Relaxed structures: MgZnSn3O8

One point defect at a time was put into MgZnSn3O8: O vacancy (site 1 of 6); Sn vacancy (site 2 of 2); Zn-on-Sn antisite (site 2 of 2). The perfect cell has 26 atoms. Its lattice was held, and the atoms relaxed.

MgZnSn3O8 (Cm), relaxed in r2SCAN:
{"group": "Cm", "cell": {"a": 9.94, "b": 6.129, "c": 5.373, "beta": 100.0}, "sites": [["Mg", "2a", 0.2957, 0, 0.9246], ["O", "2a", 0.1051, 0, 0.3617], ["O", "2a", 0.108, 0.5, 0.3693], ["O", "2a", 0.3955, 0, 0.6345], ["O", "2a", 0.3958, 0.5, 0.637], ["O", "4b", 0.1248, 0.2261, 0.8615], ["O", "4b", 0.3769, 0.2699, 0.1387], ["Sn", "2a", 0.4976, 0.5, 0.0003], ["Sn", "4b", 0.0004, 0.257, 0.4999], ["Zn", "2a", 0.198, 0.5, 0.0722]]}

MgZnSn3O8 (Cm), relaxed in PBEsol:
{"group": "Cm", "cell": {"a": 9.954, "b": 6.135, "c": 5.384, "beta": 100.2}, "sites": [["Mg", "2a", 0.2959, 0, 0.924], ["O", "2a", 0.1066, 0, 0.3628], ["O", "2a", 0.1085, 0.5, 0.3691], ["O", "2a", 0.3946, 0.5, 0.636], ["O", "2a", 0.3951, 0, 0.6334], ["O", "4b", 0.1255, 0.2265, 0.8625], ["O", "4b", 0.3759, 0.2704, 0.1382], ["Sn", "2a", 0.4975, 0.5, 0.0004], ["Sn", "4b", 0.0005, 0.2567, 0.4999], ["Zn", "2a", 0.1979, 0.5, 0.0731]]}

MgZnSn3O8 (Cm), relaxed in r2SCAN+D3(BJ):
{"group": "Cm", "cell": {"a": 9.877, "b": 6.113, "c": 5.361, "beta": 99.89}, "sites": [["Mg", "2a", 0.2958, 0, 0.9256], ["O", "2a", 0.1061, 0, 0.3613], ["O", "2a", 0.1087, 0.5, 0.3693], ["O", "2a", 0.3948, 0.5, 0.6371], ["O", "2a", 0.3949, 0, 0.6349], ["O", "4b", 0.1251, 0.2263, 0.861], ["O", "4b", 0.3766, 0.2695, 0.1393], ["Sn", "2a", 0.4976, 0.5, 0.0002], ["Sn", "4b", 0.0004, 0.2569, 0.4999], ["Zn", "2a", 0.1979, 0.5, 0.0713]]}

A neutral O vacancy (site 1 of 6) in MgZnSn3O8 (Cm), 26-atom cell, relaxed in r2SCAN:
25
Lattice="0 -6.129 0 -3.9991 -3.0645 -5.3198 5.9409 3.0645 -5.2485" pbc="T T T"
O 2.583 -3.064 -8.6
O 2.574 0 -8.624
Sn 1.389 -4.56 -7.94
Sn 1.389 -1.569 -7.94
O 0.206 -3.064 -7.262
O 0.217 -6.129 -7.196
O -2.602 -7.771 -5.984
O 2.276 -4.706 -6.023
O -2.602 -4.487 -5.984
O 2.276 -1.423 -6.023
Zn -0.925 -3.064 -5.657
Zn 4.017 0 -5.626
Sn -3.929 -3.064 -5.33
Sn 0.97 0 -5.265
Mg 3.06 -3.064 -5.147
Mg -2.026 -6.129 -4.823
O 4.541 -1.698 -4.552
O 4.541 1.698 -4.552
O -0.382 -4.727 -4.548
O -0.382 -1.402 -4.548
O 1.697 0 -3.369
Sn 0.56 -4.468 -2.625
Sn 0.56 -1.661 -2.625
O -0.593 -6.129 -1.935
O -0.801 -3.064 -1.91

A neutral O vacancy (site 1 of 6) in MgZnSn3O8 (Cm), 26-atom cell, relaxed in PBEsol:
25
Lattice="0 -6.1352 0 -3.9954 -3.0676 -5.3205 5.9587 3.0676 -5.2667" pbc="T T T"
O 2.604 -3.068 -8.61
O 2.603 0 -8.634
Sn 1.4 -4.566 -7.954
Sn 1.4 -1.569 -7.954
O 0.21 -3.068 -7.274
O 0.212 -6.135 -7.212
O -2.582 -7.782 -5.984
O 2.297 -4.715 -6.034
O -2.582 -4.488 -5.984
O 2.297 -1.42 -6.034
Zn -0.913 -3.068 -5.667
Zn 4.032 0 -5.65
Sn -3.923 -3.068 -5.329
Sn 0.983 0 -5.275
Mg 3.069 -3.068 -5.158
Mg -2.021 -6.135 -4.82
O -0.377 -4.728 -4.558
O 4.55 -1.696 -4.573
O -0.377 -1.408 -4.558
O 4.55 1.696 -4.573
O 1.718 0 -3.372
Sn 0.564 -4.477 -2.626
Sn 0.564 -1.658 -2.626
O -0.6 -6.135 -1.942
O -0.8 -3.068 -1.913

A neutral O vacancy (site 1 of 6) in MgZnSn3O8 (Cm), 26-atom cell, relaxed in r2SCAN+D3(BJ):
25
Lattice="0 -6.1128 0 -3.9764 -3.0564 -5.3124 5.9005 3.0564 -5.2361" pbc="T T T"
O 2.568 -3.056 -8.587
O 2.562 0 -8.612
Sn 1.377 -4.548 -7.925
Sn 1.377 -1.565 -7.925
O 0.2 -6.113 -7.183
O 0.195 -3.056 -7.247
O -2.586 -7.748 -5.978
O 2.261 -4.691 -6.013
O -2.586 -4.477 -5.978
O 2.261 -1.421 -6.013
Zn -0.923 -3.056 -5.641
Zn 3.988 0 -5.613
Sn -3.914 -3.056 -5.326
Sn 0.961 0 -5.257
Mg 3.018 -3.056 -5.11
Mg -2.014 -6.113 -4.818
O -0.384 -4.713 -4.536
O 4.503 -1.692 -4.537
O -0.384 -1.4 -4.536
O 4.503 1.692 -4.537
O 1.702 0 -3.368
Sn 0.565 -4.456 -2.623
Sn 0.565 -1.657 -2.623
O -0.592 -6.113 -1.938
O -0.796 -3.056 -1.911

A neutral Sn vacancy (site 2 of 2) in MgZnSn3O8 (Cm), 26-atom cell, spin-polarized, relaxed in r2SCAN:
25
Lattice="0 -6.129 0 -3.9991 -3.0645 -5.3198 5.9409 3.0645 -5.2485" pbc="T T T"
O 2.633 -0.033 -8.674
O 2.618 -3.082 -8.585
Sn 1.456 -4.599 -7.935
Sn 1.443 -1.584 -7.927
O 0.259 -3.093 -7.276
O 0.288 -6.154 -7.177
O -2.677 -7.715 -6.026
O 2.334 -4.772 -6.049
O 2.318 -1.436 -5.993
O -2.447 -4.434 -5.851
Zn -0.923 -3.123 -5.772
Zn 3.97 -0.052 -5.559
Sn 0.987 -0.051 -5.238
Mg 2.999 -3.107 -5.014
Mg -2.065 -6.161 -4.813
O -0.543 -1.425 -4.803
O -0.485 -4.75 -4.552
O 4.571 -1.707 -4.502
O 4.588 1.644 -4.54
O 1.748 -3.264 -3.493
O 1.714 0.287 -3.427
Sn 0.41 -4.49 -2.633
O -0.813 -5.876 -1.833
O -0.613 -2.93 -1.725
Sn 0.021 -0.067 -0.067

A neutral Sn vacancy (site 2 of 2) in MgZnSn3O8 (Cm), 26-atom cell, spin-polarized, relaxed in PBEsol:
25
Lattice="0 -6.1352 0 -3.9954 -3.0676 -5.3205 5.9587 3.0676 -5.2667" pbc="T T T"
O 2.624 -0.052 -8.696
O 2.617 -3.095 -8.606
Sn 1.441 -4.619 -7.974
Sn 1.431 -1.593 -7.946
O 0.248 -3.104 -7.272
O 0.263 -6.164 -7.198
O 2.339 -4.797 -6.081
O -2.668 -7.76 -6.014
O 2.332 -1.434 -6.005
O -2.4 -4.436 -5.851
Zn -0.954 -3.029 -5.745
Zn 3.999 -0.086 -5.633
Sn 0.986 -0.048 -5.23
Mg 3.01 -3.138 -5.049
Mg -2.051 -6.18 -4.823
O -0.487 -1.387 -4.759
O 4.566 -1.739 -4.551
O 4.576 1.618 -4.576
O -0.423 -4.685 -4.549
O 1.838 -3.324 -3.476
O 1.761 0.371 -3.408
Sn 0.391 -4.42 -2.601
O -0.83 -5.891 -1.871
O -0.586 -2.929 -1.681
Sn 0.03 -0.127 -0.097

A neutral Sn vacancy (site 2 of 2) in MgZnSn3O8 (Cm), 26-atom cell, spin-polarized, relaxed in r2SCAN+D3(BJ):
25
Lattice="0 -6.1128 0 -3.9764 -3.0564 -5.3124 5.9005 3.0564 -5.2361" pbc="T T T"
O 2.622 -0.037 -8.66
O 2.603 -3.078 -8.567
Sn 1.441 -4.592 -7.92
Sn 1.43 -1.582 -7.911
O 0.246 -3.087 -7.264
O 0.273 -6.142 -7.159
O -2.65 -7.705 -6.019
O 2.317 -4.759 -6.038
O 2.305 -1.433 -5.983
O -2.44 -4.441 -5.859
Zn -0.929 -3.111 -5.76
Zn 3.946 -0.055 -5.55
Sn 0.979 -0.053 -5.222
Mg 2.976 -3.099 -5.008
Mg -2.052 -6.15 -4.808
O -0.536 -1.43 -4.773
O -0.488 -4.734 -4.544
O 4.54 -1.706 -4.491
O 4.553 1.635 -4.528
O 1.739 -3.236 -3.481
O 1.71 0.292 -3.414
Sn 0.404 -4.466 -2.627
O -0.824 -5.847 -1.829
O -0.61 -2.894 -1.732
Sn 0.021 -0.074 -0.073

A neutral Zn-on-Sn antisite (site 2 of 2) in MgZnSn3O8 (Cm), 26-atom cell, spin-polarized, relaxed in r2SCAN:
26
Lattice="0 -6.129 0 -3.9991 -3.0645 -5.3198 5.9409 3.0645 -5.2485" pbc="T T T"
O 2.619 -0.021 -8.659
O 2.618 -3.082 -8.618
Sn 1.442 -4.575 -7.932
Sn 1.447 -1.588 -7.925
O 0.273 -6.145 -7.204
O 0.248 -3.078 -7.248
O -2.614 -7.824 -6.025
O 2.311 -4.722 -6.011
O -2.62 -4.524 -6.004
O 2.346 -1.404 -6.021
Zn -0.937 -3.047 -5.676
Zn 4.037 0.007 -5.636
Sn 0.989 -0.021 -5.269
Mg -2.03 -6.18 -4.863
Mg 2.903 -3.049 -4.879
O -0.442 -4.717 -4.57
O -0.394 -1.4 -4.606
O 4.571 -1.696 -4.544
O 4.544 1.667 -4.522
O 1.644 0.063 -3.367
O 1.635 -2.992 -3.329
Zn 0.481 -1.527 -2.68
Sn 0.5 -4.514 -2.634
O -0.648 -6.13 -1.952
O -0.655 -3 -1.901
Sn 0.006 -0.046 -0.031

A neutral Zn-on-Sn antisite (site 2 of 2) in MgZnSn3O8 (Cm), 26-atom cell, spin-polarized, relaxed in PBEsol:
26
Lattice="0 -6.1352 0 -3.9954 -3.0676 -5.3205 5.9587 3.0676 -5.2667" pbc="T T T"
O 2.642 -0.015 -8.665
O 2.641 -3.083 -8.624
Sn 1.455 -4.581 -7.94
Sn 1.456 -1.589 -7.947
O 0.248 -3.082 -7.26
O 0.268 -6.155 -7.221
O -2.608 -7.786 -6.026
O 2.332 -4.747 -6.014
O -2.56 -4.449 -5.99
O 2.365 -1.418 -6.036
Zn -0.968 -3.079 -5.696
Zn 4.055 0.004 -5.68
Sn 0.998 -0.048 -5.281
Mg -2.033 -6.141 -4.874
Mg 2.914 -3.063 -4.881
O -0.41 -4.741 -4.578
O 4.579 -1.69 -4.563
O -0.411 -1.43 -4.627
O 4.558 1.668 -4.549
O 1.644 0.019 -3.357
O 1.644 -2.998 -3.343
Sn 0.503 -4.51 -2.651
Zn 0.504 -1.536 -2.651
O -0.647 -6.132 -1.961
O -0.64 -3.006 -1.893
Sn 0.012 -0.034 -0.031

A neutral Zn-on-Sn antisite (site 2 of 2) in MgZnSn3O8 (Cm), 26-atom cell, spin-polarized, relaxed in r2SCAN+D3(BJ):
26
Lattice="0 -6.1128 0 -3.9764 -3.0564 -5.3124 5.9005 3.0564 -5.2361" pbc="T T T"
O 2.603 -3.074 -8.603
O 2.608 -0.021 -8.644
Sn 1.429 -4.564 -7.916
Sn 1.433 -1.584 -7.91
O 0.258 -6.13 -7.187
O 0.236 -3.07 -7.234
O -2.599 -7.797 -6.019
O 2.296 -4.708 -6
O -2.603 -4.511 -6.004
O 2.332 -1.404 -6.012
Zn -0.938 -3.042 -5.662
Zn 4.008 0.007 -5.622
Sn 0.981 -0.023 -5.257
Mg -2.02 -6.16 -4.863
Mg 2.883 -3.042 -4.871
O -0.443 -4.706 -4.559
O -0.396 -1.402 -4.59
O 4.537 -1.69 -4.531
O 4.509 1.662 -4.509
O 1.641 0.059 -3.358
O 1.63 -2.983 -3.322
Zn 0.479 -1.522 -2.67
Sn 0.494 -4.501 -2.63
O -0.656 -6.113 -1.948
O -0.66 -2.99 -1.903
Sn 0.007 -0.046 -0.032
